Relaxed structures: Y2TaPt9

One point defect at a time was put into Y2TaPt9: Pt vacancy (site 2 of 4); Ta-on-Pt antisite (site 4 of 4). The perfect cell has 24 atoms. Its lattice was held, and the atoms relaxed.

Y2TaPt9 (P4/mmm), relaxed in r2SCAN:
{"group": "P4/mmm", "cell": {"a": 4.05, "c": 12.18}, "sites": [["Pt", "1c", 0.5, 0.5, 0], ["Pt", "2e", 0, 0.5, 0.5], ["Pt", "2h", 0.5, 0.5, 0.3269], ["Pt", "4i", 0, 0.5, 0.1538], ["Ta", "1a", 0, 0, 0], ["Y", "2g", 0, 0, 0.333]]}

A neutral Pt vacancy (site 2 of 4) in Y2TaPt9 (P4/mmm), 24-atom cell, relaxed in r2SCAN:
{"group": "Fmmm", "cell": {"a": 8.1, "b": 8.1, "c": 24.361}, "sites": [["Pt", "4b", 0, 0, 0.5], ["Pt", "8c", 0, 0.25, 0.25], ["Pt", "8e", 0.25, 0.25, 0], ["Pt", "8i", 0, 0, 0.1727], ["Pt", "8i", 0, 0, 0.3267], ["Pt", "16j", 0.25, 0.25, 0.1723], ["Pt", "16m", 0, 0.2398, 0.4138], ["Ta", "8d", 0.25, 0, 0.25], ["Y", "16n", 0.2366, 0, 0.0811]]}

A neutral Pt vacancy (site 2 of 4) in Y2TaPt9 (P4/mmm), 24-atom cell, relaxed in PBEsol:
{"group": "Fmmm", "cell": {"a": 8.042, "b": 8.042, "c": 24.2}, "sites": [["Pt", "4b", 0, 0, 0.5], ["Pt", "8c", 0, 0.25, 0.25], ["Pt", "8e", 0.25, 0.25, 0], ["Pt", "8i", 0, 0, 0.1722], ["Pt", "8i", 0, 0, 0.3273], ["Pt", "16j", 0.25, 0.25, 0.1717], ["Pt", "16m", 0, 0.2393, 0.414], ["Ta", "8d", 0.25, 0, 0.25], ["Y", "16n", 0.2359, 0, 0.0807]]}

A neutral Ta-on-Pt antisite (site 4 of 4) in Y2TaPt9 (P4/mmm), 24-atom cell, relaxed in r2SCAN:
24
Lattice="-4.0499 4.0499 0 -4.0499 -4.0499 0 4.0499 0 12.1804" pbc="T T T"
Pt -4.05 2.025 1.845
Ta -4.05 -2.025 1.898
Pt -6.075 0 1.876
Pt -2.025 0 1.876
Pt -2.152 -2.025 3.985
Pt -1.898 2.025 3.985
Y 0 -0.12 4.103
Y -4.05 0.12 4.103
Pt -4.05 -2.025 6.065
Pt 0 -2.025 6.145
Pt -2.025 0 6.1
Pt 2.025 0 6.1
Y -4.05 -0.014 8.129
Y 0 0.014 8.129
Pt -2.024 -2.025 8.198
Pt -2.026 2.025 8.198
Pt 0 -2.025 10.285
Pt -2.025 0 10.288
Pt 2.025 0 10.288
Pt 0 2.025 10.274
Pt -1.959 -2.025 12.174
Pt 1.959 -2.025 12.174
Ta 0 0.033 12.153
Ta 0 4.017 12.153

A neutral Ta-on-Pt antisite (site 4 of 4) in Y2TaPt9 (P4/mmm), 24-atom cell, relaxed in PBEsol:
24
Lattice="-4.0212 4.0212 0 -4.0212 -4.0212 0 4.0212 0 12.1001" pbc="T T T"
Ta -4.021 -2.011 1.902
Pt -6.032 0 1.873
Pt -2.011 0 1.873
Pt -4.021 2.011 1.852
Pt -2.118 -2.011 3.969
Pt -1.903 2.011 3.969
Y 0 -0.105 4.076
Y -4.021 0.105 4.076
Pt -4.021 -2.011 6.028
Pt 0 -2.011 6.097
Pt -2.011 0 6.06
Pt 2.011 0 6.06
Pt -2.011 -2.011 8.137
Y -4.021 -0.011 8.072
Y 0 0.011 8.072
Pt -2.01 2.011 8.137
Pt 0 -2.011 10.207
Pt -2.011 0 10.206
Pt 2.011 0 10.206
Pt 0 2.011 10.196
Pt -1.949 -2.011 12.094
Pt 1.949 -2.011 12.094
Ta 0 0.035 12.073
Ta 0 3.987 12.073
